Relaxed structures: W2MoVS8

In W2MoVS8, one W atom in 4 (site 2 of 2) was replaced by Al, Nb or Bi. All runs used one cell of 24 atoms, in which the atoms and the lattice relaxed.

W2MoVS8 (Pmm2), relaxed in PBE+D3(BJ) (VASP):
{"group": "Pmm2", "cell": {"a": 3.151, "b": 11.904, "c": 5.461}, "sites": [["Mo", "1b", 0, 0.5, 0.8329], ["S", "2g", 0, 0.1267, 0.8258], ["S", "2g", 0, 0.3683, 0.1669], ["S", "2h", 0.5, 0.1282, 0.3397], ["S", "2h", 0.5, 0.3683, 0.6673], ["V", "1c", 0.5, 0, 0.6696], ["W", "1a", 0, 0, 0.1634], ["W", "1d", 0.5, 0.5, 0.3348]]}

Al substituting for W (site 2 of 2) in W2MoVS8 (Pmm2), 1 in 4, spin-polarized, relaxed in PBE+D3(BJ) (VASP):
{"group": "Amm2", "cell": {"a": 11.899, "b": 6.345, "c": 10.973}, "sites": [["Al", "2a", 0, 0, 0.5821], ["Mo", "2b", 0.5, 0, 0.416], ["Mo", "2b", 0.5, 0, 0.9161], ["S", "4c", 0.1244, 0, 0.9146], ["S", "4c", 0.1268, 0, 0.4135], ["S", "4c", 0.3688, 0, 0.0832], ["S", "4c", 0.3689, 0, 0.5832], ["S", "8f", 0.1289, 0.2495, 0.1697], ["S", "8f", 0.3688, 0.2499, 0.8333], ["V", "4d", 0, 0.2439, 0.3318], ["W", "2a", 0, 0, 0.0872], ["W", "4e", 0.5, 0.25, 0.1671]]}

Nb substituting for W (site 2 of 2) in W2MoVS8 (Pmm2), 1 in 4, spin-polarized, relaxed in PBE+D3(BJ) (VASP):
{"group": "Amm2", "cell": {"a": 11.89, "b": 6.338, "c": 10.97}, "sites": [["Mo", "2b", 0.5, 0, 0.0834], ["Mo", "2b", 0.5, 0, 0.5835], ["Nb", "2a", 0, 0, 0.4191], ["S", "4c", 0.1246, 0, 0.0871], ["S", "4c", 0.1292, 0, 0.589], ["S", "4c", 0.3686, 0, 0.9164], ["S", "4c", 0.3687, 0, 0.4163], ["S", "8f", 0.1298, 0.2468, 0.8293], ["S", "8f", 0.3687, 0.25, 0.1663], ["V", "4d", 0, 0.244, 0.6668], ["W", "2a", 0, 0, 0.9158], ["W", "4e", 0.5, 0.25, 0.8325]]}

Bi substituting for W (site 2 of 2) in W2MoVS8 (Pmm2), 1 in 4, relaxed in PBE+D3(BJ) (VASP):
{"group": "Amm2", "cell": {"a": 11.919, "b": 6.49, "c": 11.197}, "sites": [["Bi", "2a", 0, 0, 0.5798], ["Mo", "2b", 0.5, 0, 0.4165], ["Mo", "2b", 0.5, 0, 0.9166], ["S", "4c", 0.122, 0, 0.9146], ["S", "4c", 0.1331, 0, 0.3965], ["S", "4c", 0.3707, 0, 0.584], ["S", "4c", 0.3709, 0, 0.084], ["S", "8f", 0.1342, 0.2269, 0.1776], ["S", "8f", 0.3709, 0.2497, 0.8338], ["V", "4d", 0, 0.2393, 0.3296], ["W", "2a", 0, 0, 0.0887], ["W", "4e", 0.5, 0.25, 0.6677]]}
